Relaxed structures: LiAuC2

In LiAuC2, a fraction x of the Li atoms was replaced by Na. Every composition used one cell of 12 atoms with 3 of these sites, and the atoms and the lattice relaxed.

LiAuC2 (P-6m2), relaxed in r2SCAN (GPAW):
{"group": "P-6m2", "cell": {"a": 3.8, "c": 5.233}, "sites": [["Au", "1d", "1/3", "2/3", 0.5], ["C", "2h", "1/3", "2/3", 0.1184], ["Li", "1a", 0, 0, 0]]}

NaLi2Au3C6 (R32), relaxed in r2SCAN (GPAW):
{"group": "R32", "cell": {"a": 6.89, "c": 15.633}, "sites": [["Au", "9e", 0, 0.3002, 0.5], ["C", "18f", 0.0098, 0.3701, 0.0395], ["Li", "6c", 0, 0, 0.3205], ["Na", "3a", 0, 0, 0]]}
